Relaxed structures: KLaPt2Sb2

Biaxial strain was applied to KLaPt2Sb2 in the (001) plane. Positive strain is tensile. Indices refer to the conventional cell of the ordered crystal (Pmm2). On the hexagonal axes of the simpler crystal in which K and La aren't told apart, (001) is of the type {10-10}. The atoms and the rest of the lattice relaxed, so that the only stress is the imposed one.

KLaPt2Sb2 (Pmm2), -0.5% biaxial strain in the (001) plane, relaxed in PBE (VASP):
{"group": "Pmm2", "cell": {"a": 4.472, "b": 4.568, "c": 7.91}, "sites": [["K", "1b", 0, 0.5, 0.4995], ["La", "1a", 0, 0, 0.0049], ["Pt", "1c", 0.5, 0, 0.3246], ["Pt", "1d", 0.5, 0.5, 0.8378], ["Sb", "1c", 0.5, 0, 0.6673], ["Sb", "1d", 0.5, 0.5, 0.1659]]}

KLaPt2Sb2 (Pmm2), -1% biaxial strain in the (001) plane, relaxed in PBE (VASP):
{"group": "Pmm2", "cell": {"a": 4.45, "b": 4.545, "c": 7.946}, "sites": [["K", "1b", 0, 0.5, 0.4987], ["La", "1a", 0, 0, 0.0036], ["Pt", "1c", 0.5, 0, 0.3258], ["Pt", "1d", 0.5, 0.5, 0.8388], ["Sb", "1c", 0.5, 0, 0.6671], ["Sb", "1d", 0.5, 0.5, 0.166]]}

KLaPt2Sb2 (Pmm2), -1.5% biaxial strain in the (001) plane, relaxed in PBE (VASP):
{"group": "Pmm2", "cell": {"a": 4.427, "b": 4.522, "c": 7.982}, "sites": [["K", "1b", 0, 0.5, 0.4979], ["La", "1a", 0, 0, 0.0023], ["Pt", "1c", 0.5, 0, 0.3271], ["Pt", "1d", 0.5, 0.5, 0.8398], ["Sb", "1c", 0.5, 0, 0.6669], ["Sb", "1d", 0.5, 0.5, 0.166]]}

KLaPt2Sb2 (Pmm2), -1.5% biaxial strain in the (001) plane, other dimensions held, relaxed in PBE (VASP):
{"group": "Pmm2", "cell": {"a": 4.427, "b": 4.522, "c": 7.876}, "sites": [["K", "1b", 0, 0.5, 0.4989], ["La", "1a", 0, 0, 0.0037], ["Pt", "1c", 0.5, 0, 0.3265], ["Pt", "1d", 0.5, 0.5, 0.8379], ["Sb", "1c", 0.5, 0, 0.6666], ["Sb", "1d", 0.5, 0.5, 0.1664]]}
